Relaxed structures: BaHfP2O8

In BaHfP2O8, every P atom was replaced by N, As or Sb. Each began in the structure of BaHfP2O8, and the atoms and the lattice relaxed within its symmetry.

BaHfN2O8 (C2/m), relaxed in PBEsol:
{"group": "C2/m", "cell": {"a": 7.979, "b": 4.981, "c": 7.816, "beta": 95.01}, "sites": [["Ba", "2a", 0, 0, 0], ["Hf", "2c", 0, 0, 0.5], ["N", "4i", 0.1306, 0.5, 0.2825], ["O", "4i", 0.1814, 0.5, 0.1267], ["O", "4i", 0.2432, 0, 0.5898], ["O", "8j", 0.0292, 0.2759, 0.304]]}

BaHfAs2O8 (C2/m), held on the lattice of BaHfP2O8, relaxed in r2SCAN:
{"group": "C2/m", "cell": {"a": 8.55, "b": 5.313, "c": 7.89, "beta": 93.42}, "sites": [["As", "4i", 0.1339, 0.5, 0.2793], ["Ba", "2a", 0, 0, 0], ["Hf", "2c", 0, 0, 0.5], ["O", "4i", 0.1942, 0.5, 0.0843], ["O", "4i", 0.235, 0, 0.5549], ["O", "8j", 0.0154, 0.2501, 0.3028]]}

BaHfAs2O8 (C2/m), held on the lattice of BaHfP2O8, relaxed in PBEsol:
{"group": "C2/m", "cell": {"a": 8.557, "b": 5.308, "c": 7.83, "beta": 93.15}, "sites": [["As", "4i", 0.1353, 0.5, 0.2775], ["Ba", "2a", 0, 0, 0], ["Hf", "2c", 0, 0, 0.5], ["O", "4i", 0.1965, 0.5, 0.08], ["O", "4i", 0.2344, 0, 0.5538], ["O", "8j", 0.0153, 0.2489, 0.3009]]}
